Relaxed structures: GeSi3

Films of GeSi3 with (010) faces were cut to different thicknesses. Hydrogen caps every broken bond. Indices refer to the conventional cell of the ordered crystal (Pmc21). On the hexagonal axes of the simpler crystal in which Si and Ge aren't told apart, (010) is of the type {10-10}. The in-plane lattice was held at the bulk's, and all atoms relaxed.

The (010) surface of GeSi3 (Pmc21), 6.7 Å film, hydrogen-capped, relaxed in r2SCAN (VASP):
12
Lattice="6.3934 0 0 0 3.869 0 0 0 20.3932" pbc="T T F"
H 0.079 0 6.593
H 3.112 0 6.559
Ge 3.61 0 8.014
Si 6.007 0 8.01
Si 0.404 1.935 9.085
Si 2.767 1.935 9.115
Si 3.601 1.935 11.308
Si 5.963 1.935 11.278
Ge 0.413 0 12.38
Si 2.811 0 12.383
H 3.276 0 13.8
H 6.309 0 13.835

The (010) surface of GeSi3 (Pmc21), 6.7 Å film, hydrogen-capped, relaxed in PBEsol (VASP):
12
Lattice="6.3785 0 0 0 3.8631 0 0 0 20.3932" pbc="T T F"
H 3.09 0 6.55
H 0.095 0 6.58
Ge 3.598 0 8.011
Si 5.994 0 8.009
Si 0.402 1.932 9.087
Si 2.762 1.932 9.116
Si 3.591 1.932 11.306
Si 5.951 1.932 11.277
Ge 0.409 0 12.383
Si 2.805 0 12.384
H 3.284 0 13.813
H 6.279 0 13.843

The (010) surface of GeSi3 (Pmc21), 13.4 Å film, hydrogen-capped, relaxed in r2SCAN (VASP):
20
Lattice="6.3934 0 0 0 3.869 0 0 0 27.0806" pbc="T T F"
H 3.117 0 6.549
H 0.083 0 6.596
Ge 3.609 0 8.006
Si 6.007 0 8.011
Si 0.404 1.935 9.087
Si 2.766 1.935 9.109
Si 3.596 1.935 11.305
Si 5.965 1.935 11.283
Ge 0.402 0 12.417
Si 2.815 0 12.4
Ge 3.599 0 14.664
Si 6.011 0 14.681
Si 0.399 1.935 15.776
Si 2.769 1.935 15.797
Si 3.601 1.935 17.993
Si 5.963 1.935 17.972
Ge 0.413 0 19.074
Si 2.81 0 19.07
H 3.28 0 20.485
H 6.314 0 20.531

The (010) surface of GeSi3 (Pmc21), 13.4 Å film, hydrogen-capped, relaxed in PBEsol (VASP):
20
Lattice="6.3785 0 0 0 3.8631 0 0 0 27.0806" pbc="T T F"
H 3.092 0 6.541
H 0.098 0 6.584
Ge 3.597 0 8.004
Si 5.993 0 8.011
Si 0.401 1.932 9.09
Si 2.762 1.932 9.112
Si 3.588 1.932 11.306
Si 5.953 1.932 11.284
Ge 0.403 0 12.416
Si 2.811 0 12.403
Ge 3.592 0 14.665
Si 6 0 14.678
Si 0.398 1.932 15.774
Si 2.764 1.932 15.796
Si 3.591 1.932 17.991
Si 5.951 1.932 17.969
Ge 0.408 0 19.076
Si 2.804 0 19.07
H 3.288 0 20.497
H 6.282 0 20.539

The (010) surface of GeSi3 (Pmc21), 20.1 Å film, hydrogen-capped, relaxed in r2SCAN (VASP):
28
Lattice="6.3934 0 0 0 3.869 0 0 0 33.768" pbc="T T F"
H 3.117 0 6.543
H 0.084 0 6.59
Ge 3.609 0 7.999
Si 6.007 0 8.005
Si 0.404 1.935 9.081
Si 2.767 1.935 9.103
Si 3.596 1.935 11.299
Si 5.966 1.935 11.277
Ge 0.404 0 12.411
Si 2.816 0 12.396
Ge 3.6 0 14.661
Si 6.012 0 14.677
Si 0.4 1.935 15.773
Si 2.769 1.935 15.795
Si 3.596 1.935 17.995
Si 5.966 1.935 17.973
Ge 0.403 0 19.107
Si 2.816 0 19.091
Ge 3.6 0 21.357
Si 6.013 0 21.372
Si 0.4 1.935 22.469
Si 2.77 1.935 22.491
Si 3.601 1.935 24.687
Si 5.963 1.935 24.665
Ge 0.413 0 25.769
Si 2.81 0 25.763
H 3.28 0 27.178
H 6.314 0 27.225

The (010) surface of GeSi3 (Pmc21), 20.1 Å film, hydrogen-capped, relaxed in PBEsol (VASP):
28
Lattice="6.3785 0 0 0 3.8631 0 0 0 33.768" pbc="T T F"
H 3.093 0 6.542
H 0.098 0 6.584
Ge 3.597 0 8.005
Si 5.993 0 8.011
Si 0.402 1.932 9.09
Si 2.762 1.932 9.112
Si 3.588 1.932 11.306
Si 5.953 1.932 11.284
Ge 0.403 0 12.416
Si 2.811 0 12.402
Ge 3.592 0 14.664
Si 6 0 14.679
Si 0.399 1.932 15.775
Si 2.764 1.932 15.796
Si 3.588 1.932 17.993
Si 5.953 1.932 17.972
Ge 0.403 0 19.104
Si 2.81 0 19.089
Ge 3.592 0 21.352
Si 6 0 21.366
Si 0.399 1.932 22.462
Si 2.764 1.932 22.484
Si 3.591 1.932 24.678
Si 5.951 1.932 24.656
Ge 0.408 0 25.763
Si 2.804 0 25.757
H 3.288 0 27.184
H 6.283 0 27.226
